Computed properties of TiMoS3Se (R3m)

The starting structure is that of MoS2 (R3m), with 1/4 of the S replaced by Se and 1/2 of the Mo replaced by Ti in one ordered arrangement.

We optimised the atoms and lattice with plane-wave r2SCAN+D3(BJ), keeping the symmetry. For comparison we relaxed it with the hybrid HSE06+D3(BJ) and rVV10.

Computing times, on virtual CPUs of a shared AMD EPYC server
Method | k-points | One run
r2SCAN+D3(BJ) | 12×12×12 | 1.8 min on 1 CPU
rVV10 | 12×12×12 | 78 s on 1 CPU
r2SCAN+rVV10 | 12×12×12 | 77 s on 1 CPU
HSE06+D3(BJ) | 10×10×10 | 49 s on 12 CPUs
One run is the wall time to compute the 6-atom cell from scratch, at fixed geometry with those k-points, plus any analysis of its bands, orbitals and charges, which differs between methods.

The formation energy's elemental references include the S8 molecule. HSE06+D3(BJ): In tests on layered crystals, this functional made a layer's own lattice about 1% too small, and put the layers about 3% too close. HSE06+D3(BJ) tends to make a metal's bands too wide and its moments too large, so a GGA is often nearer to measurement. The density of states is a broadened average over interpolated bands, and can be 20% or more from the value at the Fermi level itself.

The crystal is trigonal (R3m). Its primitive cell in fractional coordinates:
a, b, c = 3.282, 3.282, 12.36 Å; α, β, γ = 97.63°, 97.63°, 60°
S 0.2896 0.2896 0.8687
S 0.7937 0.7937 0.3812
S 0.8758 0.8758 0.6275
Ti 0.5017 0.5017 0.505
Se 0.3761 0.3761 0.1283
Mo 0.9971 0.9971 0.9912

Property | Method and value
Formation energy (eV/atom) | r2SCAN+D3(BJ) gives −1.161, HSE06+D3(BJ) gives −1.163, rVV10 gives −1.033
Volume per atom (Å³) | r2SCAN+D3(BJ) gives 18.99, HSE06+D3(BJ) gives 17.74, rVV10 gives 19.62
Bulk modulus (GPa) | r2SCAN+D3(BJ) gives 52, rVV10 gives 51
Density of states at E_F (states/eV per atom) | r2SCAN+D3(BJ) gives 0.35, HSE06+D3(BJ) gives 0.19, rVV10 gives 0.43
Shear modulus (GPa) | r2SCAN+D3(BJ) gives 31, rVV10 gives 27
Highest phonon at Γ (cm⁻¹) | rVV10 gives 397

It has no band gap in r2SCAN+D3(BJ), and the states at the Fermi level are mainly Ti d. It has none in HSE06+D3(BJ) either. The tight-binding model GFN1-xTB disagrees on the density of states at E_F, giving 0.63 states/eV per atom.

At 0 K, rVV10 finds no imaginary vibration at the zone centre.